Relaxed structures: Cd10SSe9

Shear strain was applied to Cd10SSe9 between [010] and [100]. The strain is the decrease of the right angle between them, in hundredths of a radian. Indices refer to the conventional cell of the ordered crystal (P1). On the cubic axes of the simpler crystal in which S and Se aren't told apart, [010] is of the type <211> and [100] is of the type <110>. Only the atoms relaxed in the strained cells.

Cd10SSe9 (Cm), +1.5% shear strain between [010] and [100], relaxed in PBEsol:
20
Lattice="0.0325 4.2871 0.0031 7.4124 0.0569 0.0058 -1.2733 -2.1534 -17.4721" pbc="T T T"
Cd 2.444 0.025 -17.458
Cd 6.175 2.196 -17.359
Se 2.46 0.009 -14.834
S 6.167 2.186 -14.827
Cd 4.991 0.049 -14.042
Cd 1.166 2.157 -14.022
Se 4.942 0.032 -11.407
Se 1.226 2.146 -11.388
Cd -0.011 0.008 -10.486
Cd 3.71 2.181 -10.529
Se -0.006 -0.008 -7.862
Se 3.709 2.165 -7.891
Cd 2.471 0.027 -6.979
Cd 6.176 2.198 -6.988
Se 6.187 2.183 -4.359
Se 2.467 0.011 -4.346
Cd 4.945 0.046 -3.465
Cd 1.239 2.161 -3.459
Se 4.958 0.029 -0.839
Se 1.231 2.144 -0.824

Cd10SSe9 (Cm), +3% shear strain between [010] and [100], relaxed in PBEsol:
20
Lattice="0.0646 4.2871 0.0031 7.4125 0.1126 0.0059 -1.2893 -2.1627 -17.4721" pbc="T T T"
Cd 2.444 0.051 -17.458
Cd 6.191 2.249 -17.359
Se 2.46 0.017 -14.834
S 6.183 2.229 -14.827
Cd 4.991 0.097 -14.042
Cd 1.182 2.171 -14.021
Se 4.942 0.063 -11.407
Se 1.242 2.148 -11.387
Cd -0.011 0.017 -10.486
Cd 3.726 2.219 -10.529
Se -0.006 -0.016 -7.862
Se 3.726 2.185 -7.891
Cd 2.471 0.054 -6.979
Cd 6.192 2.253 -6.988
Se 6.203 2.221 -4.359
Se 2.467 0.022 -4.346
Cd 4.945 0.09 -3.465
Cd 1.255 2.178 -3.459
Se 4.958 0.057 -0.839
Se 1.247 2.144 -0.824

Cd10SSe9 (Cm), +4.5% shear strain between [010] and [100], relaxed in PBEsol:
20
Lattice="0.0967 4.2871 0.0031 7.4125 0.1683 0.0059 -1.3053 -2.1721 -17.4722" pbc="T T T"
Cd 2.444 0.076 -17.458
Cd 6.11 -1.986 -17.362
Se 2.46 0.026 -14.834
S 6.199 2.271 -14.827
Cd 4.991 0.145 -14.042
Cd 1.198 2.184 -14.021
Se 4.942 0.094 -11.407
Se 1.259 2.15 -11.387
Cd -0.011 0.025 -10.486
Cd 3.742 2.256 -10.529
Se -0.006 -0.024 -7.862
Se 3.742 2.206 -7.891
Cd 2.471 0.081 -6.979
Cd 6.208 2.307 -6.988
Se 6.219 2.259 -4.359
Se 2.467 0.032 -4.346
Cd 4.945 0.135 -3.465
Cd 1.272 2.195 -3.459
Se 4.958 0.085 -0.839
Se 1.264 2.144 -0.824
